Relaxed structures: GeS2

One point defect at a time was put into GeS2: S vacancy; Ge vacancy; S-on-Ge antisite. The perfect cell has 24 atoms. Its lattice was held, and the atoms relaxed.

A neutral S vacancy in GeS2 (I-42d), 24-atom cell, relaxed in PBE (GPAW):
23
Lattice="5.7833 -5.7833 0 5.7833 5.7833 0 -5.7833 0 9.1035" pbc="T T T"
Ge 5.761 -0.051 0.017
Ge 0.089 0.045 0.058
S 1.313 -1.545 1.095
S 7.189 -1.368 1.161
S 4.453 1.397 1.156
S 4.822 -4.348 1.495
Ge 5.742 2.875 2.277
Ge 6.151 -2.83 2.563
S 4.214 4.174 3.323
S 7.229 1.604 3.414
S 4.461 -1.609 3.504
Ge 2.524 2.953 4.264
Ge 2.933 -2.909 4.551
S 3.853 1.436 5.333
S 1.578 -1.545 5.733
S -1.561 1.397 5.671
S 1.486 4.415 5.667
Ge -2.869 -0.051 6.81
Ge 2.803 0.045 6.77
S 1.35 1.308 7.936
S 1.542 -4.475 7.995
S -1.446 -1.376 7.966
S 4.337 -1.13 7.966

A neutral Ge vacancy in GeS2 (I-42d), 24-atom cell, relaxed in PBE (GPAW):
{"group": "I-4", "cell": {"a": 8.179, "c": 18.207}, "sites": [["Ge", "2b", 0, 0, 0.5], ["Ge", "2c", 0, 0.5, 0.25], ["Ge", "2d", 0, 0.5, 0.75], ["Ge", "8g", 0.2163, 0.7692, 0.873], ["S", "8g", 0.0112, 0.8717, 0.0756], ["S", "8g", 0.0157, 0.2662, 0.8101], ["S", "8g", 0.0354, 0.7268, 0.3183], ["S", "8g", 0.041, 0.2475, 0.5555]]}

A neutral S-on-Ge antisite in GeS2 (I-42d), 24-atom cell, relaxed in PBE (GPAW):
24
Lattice="5.7833 -5.7833 0 5.7833 5.7833 0 -5.7833 0 9.1035" pbc="T T T"
S 5.725 -5.618 0.135
S 4.343 -3.988 0.829
S 1.559 -1.89 1.012
S 7.084 -1.4 1.131
S 4.481 1.375 1.211
Ge 5.724 -2.825 2.224
Ge 5.939 2.798 2.235
S 1.383 1.597 3.318
S 4.416 4.144 3.325
S 4.311 -1.594 3.478
S 7.169 1.483 3.635
Ge 2.899 2.899 4.427
Ge 2.88 -2.942 4.589
S 4.171 1.432 5.599
S 1.584 4.304 5.63
S 1.631 -1.512 5.831
S -1.621 1.486 5.858
Ge -2.939 -0.052 6.84
Ge 2.865 0.077 6.825
S 1.281 -4.525 7.946
S 1.388 1.346 7.923
S -1.47 -1.319 7.955
S 4.419 -1.074 8.143
Ge -0.031 0.014 9.09
